Relaxed structures: Y3Si2

The amount of Al in Y3Si2 was varied, by putting it in place of one Si atom in cells of 40, 20 and 10 atoms. In each cell the atoms and the lattice relaxed.

Y3Si2 (P4/mbm), relaxed in WC (GPAW):
{"group": "P4/mbm", "cell": {"a": 7.429, "c": 4.162}, "sites": [["Si", "4g", 0.117, 0.383, 0], ["Y", "2a", 0, 0, 0], ["Y", "4h", 0.1755, 0.6755, 0.5]]}

Y3Si2 (P4/mbm), relaxed in SCAN (VASP):
{"group": "P4/mbm", "cell": {"a": 7.478, "c": 4.235}, "sites": [["Si", "4g", 0.1165, 0.3835, 0], ["Y", "2a", 0, 0, 0], ["Y", "4h", 0.1753, 0.6753, 0.5]]}

Y3Si2 (P4/mbm), relaxed in HSE06 (our DFT code):
{"group": "P4/mbm", "cell": {"a": 7.48, "c": 4.247}, "sites": [["Si", "4g", 0.1171, 0.3829, 0], ["Y", "2a", 0, 0, 0], ["Y", "4h", 0.1745, 0.6745, 0.5]]}

Y3Si2 (P4/mbm), relaxed in HSEsol (our DFT code):
{"group": "P4/mbm", "cell": {"a": 7.428, "c": 4.206}, "sites": [["Si", "4g", 0.1171, 0.3829, 0], ["Y", "2a", 0, 0, 0], ["Y", "4h", 0.1747, 0.6747, 0.5]]}

Al substituting for Si in Y3Si2 (P4/mbm), 6.25% Al, relaxed in r2SCAN (our DFT code):
{"group": "Imm2", "cell": {"a": 10.632, "b": 17.048, "c": 10.612}, "sites": [["Al", "2b", 0, 0.5, 0.3874], ["Si", "2a", 0, 0, 0.3845], ["Si", "2a", 0, 0, 0.6148], ["Si", "2b", 0, 0.5, 0.6237], ["Si", "4c", 0.1151, 0, 0.999], ["Si", "4c", 0.1164, 0.5, 0.9999], ["Si", "4d", 0, 0.2496, 0.3833], ["Si", "4d", 0, 0.2498, 0.6169], ["Si", "8e", 0.1168, 0.2497, 0.9995], ["Y", "4c", 0.249, 0, 0.7483], ["Y", "4c", 0.2491, 0, 0.2491], ["Y", "4d", 0, 0.1259, 0.824], ["Y", "4d", 0, 0.1262, 0.1757], ["Y", "4d", 0, 0.3726, 0.1733], ["Y", "4d", 0, 0.3745, 0.825], ["Y", "8e", 0.1752, 0.1259, 0.4994], ["Y", "8e", 0.1775, 0.3725, 0.5014], ["Y", "8e", 0.2497, 0.2499, 0.7498]]}

Al substituting for Si in Y3Si2 (P4/mbm), 6.25% Al, relaxed in PBEsol (our DFT code):
{"group": "Imm2", "cell": {"a": 10.545, "b": 16.633, "c": 10.543}, "sites": [["Al", "2b", 0, 0.5, 0.3865], ["Si", "2a", 0, 0, 0.3838], ["Si", "2a", 0, 0, 0.6158], ["Si", "2b", 0, 0.5, 0.6236], ["Si", "4c", 0.116, 0, 0.999], ["Si", "4c", 0.1172, 0.5, 0.9996], ["Si", "4d", 0, 0.2499, 0.6173], ["Si", "4d", 0, 0.2508, 0.3837], ["Si", "8e", 0.1169, 0.2498, 0.9993], ["Y", "4c", 0.2486, 0, 0.7475], ["Y", "4c", 0.2488, 0, 0.2492], ["Y", "4d", 0, 0.1252, 0.8242], ["Y", "4d", 0, 0.126, 0.1757], ["Y", "4d", 0, 0.3729, 0.1718], ["Y", "4d", 0, 0.3746, 0.8245], ["Y", "8e", 0.1755, 0.1256, 0.4991], ["Y", "8e", 0.1789, 0.3728, 0.5029], ["Y", "8e", 0.25, 0.2492, 0.7501]]}

Al substituting for Si in Y3Si2 (P4/mbm), 6.25% Al, relaxed in HSE06 (our DFT code):
{"group": "Imm2", "cell": {"a": 10.616, "b": 17.071, "c": 10.578}, "sites": [["Al", "2a", 0, 0, 0.6131], ["Si", "2a", 0, 0, 0.3753], ["Si", "2b", 0, 0.5, 0.3851], ["Si", "2b", 0, 0.5, 0.6157], ["Si", "4c", 0.1153, 0.5, 0.001], ["Si", "4c", 0.1173, 0, 0.9999], ["Si", "4d", 0, 0.2501, 0.3819], ["Si", "4d", 0, 0.2505, 0.6181], ["Si", "8e", 0.1182, 0.2503, 0.0005], ["Y", "4c", 0.249, 0.5, 0.2517], ["Y", "4c", 0.2494, 0.5, 0.7508], ["Y", "4d", 0, 0.126, 0.174], ["Y", "4d", 0, 0.1282, 0.8275], ["Y", "4d", 0, 0.3731, 0.8251], ["Y", "4d", 0, 0.3734, 0.1753], ["Y", "8e", 0.1741, 0.3736, 0.5005], ["Y", "8e", 0.1764, 0.1282, 0.4989], ["Y", "8e", 0.2495, 0.25, 0.2503]]}

Al substituting for Si in Y3Si2 (P4/mbm), 6.25% Al, relaxed in HSEsol (our DFT code):
{"group": "Imm2", "cell": {"a": 10.54, "b": 16.906, "c": 10.51}, "sites": [["Al", "2a", 0, 0, 0.6131], ["Si", "2a", 0, 0, 0.3752], ["Si", "2b", 0, 0.5, 0.3847], ["Si", "2b", 0, 0.5, 0.6157], ["Si", "4c", 0.1155, 0.5, 0.0011], ["Si", "4c", 0.1172, 0, 0.0001], ["Si", "4d", 0, 0.2501, 0.3821], ["Si", "4d", 0, 0.2504, 0.6178], ["Si", "8e", 0.1179, 0.2503, 0.0005], ["Y", "4c", 0.2491, 0.5, 0.751], ["Y", "4c", 0.2493, 0.5, 0.2518], ["Y", "4d", 0, 0.1259, 0.1743], ["Y", "4d", 0, 0.128, 0.8276], ["Y", "4d", 0, 0.3733, 0.8249], ["Y", "4d", 0, 0.3737, 0.1755], ["Y", "8e", 0.1744, 0.3738, 0.5005], ["Y", "8e", 0.1768, 0.128, 0.4985], ["Y", "8e", 0.2496, 0.2501, 0.2502]]}

Al substituting for Si in Y3Si2 (P4/mbm), 6.25% Al, relaxed in LDA (CP2K):
{"group": "Imm2", "cell": {"a": 10.457, "b": 16.418, "c": 10.455}, "sites": [["Al", "2b", 0, 0.5, 0.3865], ["Si", "2a", 0, 0, 0.3838], ["Si", "2a", 0, 0, 0.6159], ["Si", "2b", 0, 0.5, 0.6229], ["Si", "4c", 0.116, 0, 0.999], ["Si", "4c", 0.1171, 0.5, 0.9996], ["Si", "4d", 0, 0.2499, 0.6173], ["Si", "4d", 0, 0.2509, 0.3839], ["Si", "8e", 0.1167, 0.2498, 0.9993], ["Y", "4c", 0.2487, 0, 0.2492], ["Y", "4c", 0.2488, 0, 0.7476], ["Y", "4d", 0, 0.1251, 0.8238], ["Y", "4d", 0, 0.1258, 0.1761], ["Y", "4d", 0, 0.373, 0.1722], ["Y", "4d", 0, 0.3747, 0.824], ["Y", "8e", 0.1759, 0.1255, 0.4991], ["Y", "8e", 0.1792, 0.373, 0.5029], ["Y", "8e", 0.2499, 0.2508, 0.2501]]}

Al substituting for Si in Y3Si2 (P4/mbm), 12.5% Al, relaxed in r2SCAN (our DFT code):
{"group": "Imm2", "cell": {"a": 8.539, "b": 10.662, "c": 10.642}, "sites": [["Al", "2b", 0, 0.5, 0.3631], ["Si", "2a", 0, 0, 0.6337], ["Si", "2a", 0, 0, 0.8655], ["Si", "2b", 0, 0.5, 0.1273], ["Si", "4d", 0, 0.1152, 0.2519], ["Si", "4d", 0, 0.3832, 0.75], ["Y", "4c", 0.2466, 0, 0.0769], ["Y", "4c", 0.2491, 0.5, 0.9253], ["Y", "4d", 0, 0.2483, 0.5015], ["Y", "4d", 0, 0.2496, 0.0014], ["Y", "8e", 0.2456, 0.1775, 0.7491]]}

Al substituting for Si in Y3Si2 (P4/mbm), 12.5% Al, relaxed in PBEsol (our DFT code):
{"group": "Imm2", "cell": {"a": 8.313, "b": 10.581, "c": 10.585}, "sites": [["Al", "2b", 0, 0.5, 0.6363], ["Si", "2a", 0, 0, 0.1347], ["Si", "2a", 0, 0, 0.3675], ["Si", "2b", 0, 0.5, 0.8728], ["Si", "4d", 0, 0.1163, 0.7475], ["Si", "4d", 0, 0.3832, 0.2499], ["Y", "4c", 0.2458, 0, 0.9216], ["Y", "4c", 0.2493, 0.5, 0.0744], ["Y", "4d", 0, 0.2486, 0.498], ["Y", "4d", 0, 0.2491, 0.9989], ["Y", "8e", 0.2461, 0.1787, 0.252]]}

Al substituting for Si in Y3Si2 (P4/mbm), 12.5% Al, relaxed in HSE06 (our DFT code):
{"group": "Imm2", "cell": {"a": 8.575, "b": 10.625, "c": 10.611}, "sites": [["Al", "2a", 0, 0, 0.6362], ["Si", "2a", 0, 0, 0.8736], ["Si", "2b", 0, 0.5, 0.1328], ["Si", "2b", 0, 0.5, 0.367], ["Si", "4d", 0, 0.1182, 0.2504], ["Si", "4d", 0, 0.385, 0.7483], ["Y", "4c", 0.2463, 0.5, 0.9229], ["Y", "4c", 0.249, 0, 0.0757], ["Y", "4d", 0, 0.25, 0.9983], ["Y", "4d", 0, 0.2523, 0.4987], ["Y", "8e", 0.2443, 0.3239, 0.2505]]}

Al substituting for Si in Y3Si2 (P4/mbm), 12.5% Al, relaxed in HSEsol (our DFT code):
{"group": "Imm2", "cell": {"a": 8.483, "b": 10.552, "c": 10.547}, "sites": [["Al", "2b", 0, 0.5, 0.3638], ["Si", "2a", 0, 0, 0.6329], ["Si", "2a", 0, 0, 0.8667], ["Si", "2b", 0, 0.5, 0.1264], ["Si", "4d", 0, 0.1153, 0.2519], ["Si", "4d", 0, 0.3821, 0.7497], ["Y", "4c", 0.246, 0, 0.0774], ["Y", "4c", 0.2492, 0.5, 0.9246], ["Y", "4d", 0, 0.248, 0.5015], ["Y", "4d", 0, 0.2497, 0.0016], ["Y", "8e", 0.2447, 0.1766, 0.7492]]}

Al substituting for Si in Y3Si2 (P4/mbm), 12.5% Al, relaxed in LDA (CP2K):
{"group": "Imm2", "cell": {"a": 8.213, "b": 10.484, "c": 10.491}, "sites": [["Al", "2b", 0, 0.5, 0.6363], ["Si", "2a", 0, 0, 0.1347], ["Si", "2a", 0, 0, 0.3677], ["Si", "2b", 0, 0.5, 0.8724], ["Si", "4d", 0, 0.1165, 0.7474], ["Si", "4d", 0, 0.3835, 0.2498], ["Y", "4c", 0.2459, 0, 0.922], ["Y", "4c", 0.2494, 0.5, 0.074], ["Y", "4d", 0, 0.2489, 0.999], ["Y", "4d", 0, 0.2491, 0.498], ["Y", "8e", 0.2466, 0.1788, 0.2521]]}

Al substituting for Si in Y3Si2 (P4/mbm), 25% Al, relaxed in r2SCAN (our DFT code):
10
Lattice="0 0 4.2471 7.5987 -0.0036 0 -0.0036 7.5987 0" pbc="T T T"
Si 4.729 0.928 0
Si 0.862 2.903 0
Y 3.787 3.769 0
Si 6.701 4.66 0
Al 2.943 6.744 0
Y 7.567 7.585 0
Y 2.445 1.397 2.124
Y 6.266 2.465 2.124
Y 1.278 5.079 2.124
Y 5.194 6.243 2.124

Al substituting for Si in Y3Si2 (P4/mbm), 25% Al, relaxed in PBEsol (our DFT code):
10
Lattice="0 0 4.1629 7.5304 0.0161 0 0.0161 7.5304 0" pbc="T T T"
Si 4.699 0.942 0
Si 0.86 2.866 0
Y 3.751 3.753 0
Si 6.64 4.633 0
Al 2.932 6.689 0
Y 7.526 7.524 0
Y 2.435 1.409 2.081
Y 6.216 2.459 2.081
Y 1.264 5.021 2.081
Y 5.183 6.208 2.081

Al substituting for Si in Y3Si2 (P4/mbm), 25% Al, relaxed in WC (GPAW):
10
Lattice="0 0 4.1612 7.5319 0.0159 0 0.0159 7.5319 0" pbc="T T T"
Si 4.697 0.939 0
Si 0.864 2.869 0
Y 3.756 3.751 0
Si 6.642 4.638 0
Al 2.928 6.686 0
Y 7.525 7.529 0
Y 2.435 1.407 2.081
Y 6.218 2.46 2.081
Y 1.266 5.024 2.081
Y 5.181 6.209 2.081

Al substituting for Si in Y3Si2 (P4/mbm), 25% Al, relaxed in SCAN (VASP):
10
Lattice="0 0 4.2327 7.5857 -0.0063 0 -0.0063 7.5857 0" pbc="T T T"
Si 4.718 0.922 0
Si 0.865 2.896 0
Y 3.78 3.758 0
Si 6.686 4.655 0
Al 2.932 6.728 0
Y 7.548 7.57 0
Y 2.443 1.393 2.116
Y 6.259 2.463 2.116
Y 1.272 5.068 2.116
Y 5.182 6.233 2.116

Al substituting for Si in Y3Si2 (P4/mbm), 25% Al, relaxed in HSE06 (our DFT code):
10
Lattice="0 0 4.2505 7.5866 -0.0118 0 -0.0118 7.5866 0" pbc="T T T"
Si 4.722 0.923 0
Si 0.865 2.893 0
Y 3.783 3.756 0
Si 6.681 4.652 0
Al 2.925 6.724 0
Y 7.543 7.571 0
Y 2.445 1.384 2.125
Y 6.261 2.462 2.125
Y 1.265 5.064 2.125
Y 5.171 6.233 2.125

Al substituting for Si in Y3Si2 (P4/mbm), 25% Al, relaxed in HSEsol (our DFT code):
10
Lattice="0 0 4.2052 7.5365 -0.0036 0 -0.0036 7.5365 0" pbc="T T T"
Si 4.695 0.924 0
Si 0.859 2.873 0
Y 3.758 3.737 0
Si 6.64 4.626 0
Al 2.914 6.684 0
Y 7.503 7.524 0
Y 2.431 1.385 2.103
Y 6.221 2.451 2.103
Y 1.26 5.03 2.103
Y 5.151 6.197 2.103

Al substituting for Si in Y3Si2 (P4/mbm), 25% Al, relaxed in LDA (CP2K):
10
Lattice="0 0 4.118 7.4561 0.0217 0 0.0217 7.4561 0" pbc="T T T"
Si 4.652 0.935 0
Si 0.852 2.838 0
Y 3.712 3.724 0
Si 6.577 4.591 0
Al 2.91 6.627 0
Y 7.463 7.451 0
Y 2.414 1.399 2.059
Y 6.152 2.435 2.059
Y 1.258 4.975 2.059
Y 5.138 6.153 2.059
